Relaxed structures: Ti4NbCo5

Films of Ti4NbCo5 were cut with (110) or (101) faces. Each has the bulk's composition, and bare surfaces. Indices refer to the conventional cell of the ordered crystal (P4/mmm). The in-plane lattice was held at the bulk's, and all atoms relaxed.

The (110) surface of Ti4NbCo5 (P4/mmm), 8.2 Å film, spin-polarized, relaxed in PBEsol:
40
Lattice="15.3626 0 0 0 4.0899 0 0 0 19.1346" pbc="T T F"
Ti 3.132 2.045 6.379
Ti 6.168 2.045 6.365
Ti 9.195 2.045 6.365
Ti 12.23 2.045 6.379
Co 4.706 0 6.667
Co 7.681 0 6.68
Co 10.657 0 6.667
Co 1.714 0 6.765
Co 13.649 0 6.765
Nb 0 2.045 6.79
Ti 3.227 0 8.512
Ti 6.194 0 8.508
Ti 9.168 0 8.508
Ti 12.136 0 8.512
Co 1.913 2.045 8.531
Co 4.751 2.045 8.486
Co 7.681 2.045 8.494
Co 10.612 2.045 8.486
Co 13.45 2.045 8.531
Nb 0 0 8.706
Nb 0 2.045 10.428
Co 1.913 0 10.603
Co 4.751 0 10.648
Co 7.681 0 10.641
Co 10.612 0 10.648
Co 13.45 0 10.603
Ti 3.227 2.045 10.622
Ti 6.194 2.045 10.627
Ti 9.168 2.045 10.627
Ti 12.136 2.045 10.622
Nb 0 0 12.345
Co 1.714 2.045 12.37
Co 13.649 2.045 12.37
Co 4.706 2.045 12.468
Co 7.681 2.045 12.454
Co 10.657 2.045 12.468
Ti 3.132 0 12.755
Ti 6.168 0 12.77
Ti 9.195 0 12.77
Ti 12.23 0 12.755

The (110) surface of Ti4NbCo5 (P4/mmm), 8.2 Å film, spin-polarized, relaxed in r2SCAN (doubtful):
40
Lattice="15.0484 0 0 0 4.2526 0 0 0 19.1346" pbc="T T F"
Nb 0 2.126 6.31
Ti 3.047 2.126 6.324
Ti 12.001 2.126 6.324
Ti 6.031 2.126 6.356
Ti 9.018 2.126 6.356
Co 1.546 0 6.576
Co 4.539 0 6.623
Co 7.524 0 6.628
Co 10.51 0 6.623
Co 13.502 0 6.576
Co 1.58 2.126 8.433
Co 13.469 2.126 8.433
Nb 0 0 8.512
Ti 3.053 0 8.5
Ti 6.033 0 8.502
Ti 9.016 0 8.502
Ti 11.995 0 8.5
Co 4.54 2.126 8.472
Co 7.524 2.126 8.476
Co 10.508 2.126 8.472
Nb 0 2.126 10.622
Ti 3.053 2.126 10.635
Ti 6.033 2.126 10.632
Ti 9.016 2.126 10.632
Ti 11.995 2.126 10.635
Co 1.58 0 10.701
Co 4.54 0 10.662
Co 7.524 0 10.658
Co 10.508 0 10.662
Co 13.469 0 10.701
Co 4.539 2.126 12.512
Co 7.524 2.126 12.506
Co 10.51 2.126 12.512
Co 1.546 2.126 12.559
Co 13.502 2.126 12.559
Nb 0 0 12.825
Ti 3.047 0 12.81
Ti 6.031 0 12.778
Ti 9.018 0 12.778
Ti 12.001 0 12.81

The (101) surface of Ti4NbCo5 (P4/mmm), 11.4 Å film, spin-polarized, relaxed in PBEsol:
40
Lattice="15.6324 0 0 0 2.892 0 0 0 23.8132" pbc="T T F"
Ti 8.942 0 6.567
Co 1.155 1.446 6.82
Ti 12.016 0 7.091
Co 4.37 1.446 7.209
Co 7.545 1.446 7.763
Nb 15.09 0 7.915
Ti 2.61 0 8.054
Co 10.253 1.446 8.143
Ti 5.598 0 8.561
Co 12.964 1.446 8.7
Ti 8.508 0 9.412
Co 0.984 1.446 9.442
Ti 11.428 0 9.938
Co 3.846 1.446 9.857
Co 6.759 1.446 10.501
Nb 14.531 0 10.591
Ti 2.102 0 10.995
Co 9.675 1.446 11.111
Ti 5.034 0 11.527
Co 12.451 1.446 11.599
Co 0.507 1.446 12.214
Ti 7.923 0 12.286
Co 3.282 1.446 12.702
Ti 10.855 0 12.818
Nb 14.059 0 13.223
Co 6.198 1.446 13.312
Ti 1.53 0 13.875
Co 9.111 1.446 13.956
Ti 4.45 0 14.401
Co 11.974 1.446 14.371
Co 15.626 1.446 15.113
Ti 7.36 0 15.252
Co 2.705 1.446 15.67
Ti 10.348 0 15.759
Nb 13.5 0 15.898
Co 5.413 1.446 16.05
Co 8.588 1.446 16.605
Ti 0.942 0 16.722
Co 11.802 1.446 16.993
Ti 4.016 0 17.246

The (101) surface of Ti4NbCo5 (P4/mmm), 11.4 Å film, spin-polarized, relaxed in r2SCAN (doubtful):
40
Lattice="15.3449 0 0 0 3.0071 0 0 0 23.8132" pbc="T T F"
Ti 8.932 0 6.527
Co 1.389 1.504 6.478
Ti 11.979 0 6.931
Co 4.317 1.504 7.063
Nb 14.877 0 7.411
Co 7.403 1.504 7.664
Ti 2.561 0 7.998
Co 10.175 1.504 8.098
Ti 5.502 0 8.565
Co 13.005 1.504 8.664
Co 0.784 1.504 9.232
Ti 8.409 0 9.351
Co 3.737 1.504 9.849
Ti 11.329 0 9.883
Nb 14.313 0 10.419
Co 6.653 1.504 10.472
Ti 1.966 0 10.968
Co 9.588 1.504 11.096
Ti 4.9 0 11.55
Co 12.457 1.504 11.623
Co 0.263 1.504 12.19
Ti 7.819 0 12.263
Co 3.131 1.504 12.717
Ti 10.754 0 12.845
Co 6.066 1.504 13.341
Nb 13.751 0 13.394
Ti 1.39 0 13.93
Co 8.982 1.504 13.964
Ti 4.31 0 14.462
Co 11.935 1.504 14.581
Co 15.059 1.504 15.149
Ti 7.218 0 15.249
Co 2.545 1.504 15.716
Ti 10.158 0 15.815
Co 5.316 1.504 16.149
Nb 13.187 0 16.403
Co 8.402 1.504 16.75
Ti 0.74 0 16.882
Ti 3.788 0 17.286
Co 11.33 1.504 17.336
